Relaxed structures: CrCo4

In CrCo4, a fraction x of the Co atoms was replaced by Ni. Every composition used one cell of 5 atoms with 4 of these sites, and the atoms and the lattice relaxed.

CrCo4 (I4/m), spin-polarized, relaxed in r2SCAN (doubtful):
{"group": "I4/m", "cell": {"a": 5.632, "c": 3.521}, "sites": [["Co", "8h", 0.0987, 0.6966, 0.5], ["Cr", "2a", 0, 0, 0]]}

CrCo3Ni (Cm), spin-polarized, relaxed in PBEsol (doubtful):
{"group": "Cm", "cell": {"a": 7.729, "b": 3.457, "c": 5.465, "beta": 134.79}, "sites": [["Co", "2a", 0.1021, 0.5, 0.8027], ["Co", "2a", 0.2965, 0.5, 0.3965], ["Co", "2a", 0.4002, 0, 0.2031], ["Cr", "2a", 0.0014, 0, 0.9981], ["Ni", "2a", 0.1999, 0, 0.5997]]}

CrCo3Ni (Cm), spin-polarized, relaxed in HSE12s (doubtful):
{"group": "Cm", "cell": {"a": 8.139, "b": 4.035, "c": 5.778, "beta": 133.93}, "sites": [["Co", "2a", 0.0804, 0.5, 0.786], ["Co", "2a", 0.2138, 0, 0.6122], ["Co", "2a", 0.3035, 0.5, 0.3906], ["Cr", "2a", 0.495, 0.5, 0.0027], ["Ni", "2a", 0.4073, 0, 0.2085]]}

CrCo2Ni2 (C2/m), spin-polarized, relaxed in PBEsol (doubtful):
{"group": "C2/m", "cell": {"a": 7.709, "b": 3.457, "c": 5.446, "beta": 134.22}, "sites": [["Co", "4i", 0.103, 0.5, 0.8028], ["Cr", "2a", 0, 0, 0], ["Ni", "4i", 0.2022, 0, 0.6008]]}

CrCoNi3 (Cm), spin-polarized, relaxed in PBEsol:
{"group": "Cm", "cell": {"a": 7.745, "b": 3.44, "c": 5.473, "beta": 134.42}, "sites": [["Co", "2a", 0.3987, 0, 0.1934], ["Cr", "2a", 0.0007, 0, 0.0048], ["Ni", "2a", 0.1018, 0.5, 0.8019], ["Ni", "2a", 0.2011, 0, 0.6007], ["Ni", "2a", 0.2977, 0.5, 0.3992]]}

CrCoNi3 (Cm), spin-polarized, relaxed in HSE12s (doubtful):
{"group": "Cm", "cell": {"a": 8.006, "b": 4.037, "c": 5.6, "beta": 130.77}, "sites": [["Co", "2a", 0.3014, 0.5, 0.3774], ["Cr", "2a", 0.4954, 0.5, 0.9991], ["Ni", "2a", 0.0855, 0.5, 0.7844], ["Ni", "2a", 0.2022, 0, 0.6175], ["Ni", "2a", 0.4155, 0, 0.2216]]}

CrNi4 (I4/m), relaxed in HSE06:
{"group": "I4/m", "cell": {"a": 5.541, "c": 3.398}, "sites": [["Cr", "2a", 0, 0, 0], ["Ni", "8h", 0.1001, 0.7047, 0.5]]}

CrNi4 (I4/m), relaxed in HSE12s:
{"group": "I4/m", "cell": {"a": 5.63, "c": 3.28}, "sites": [["Cr", "2a", 0, 0, 0], ["Ni", "8h", 0.0967, 0.706, 0.5]]}
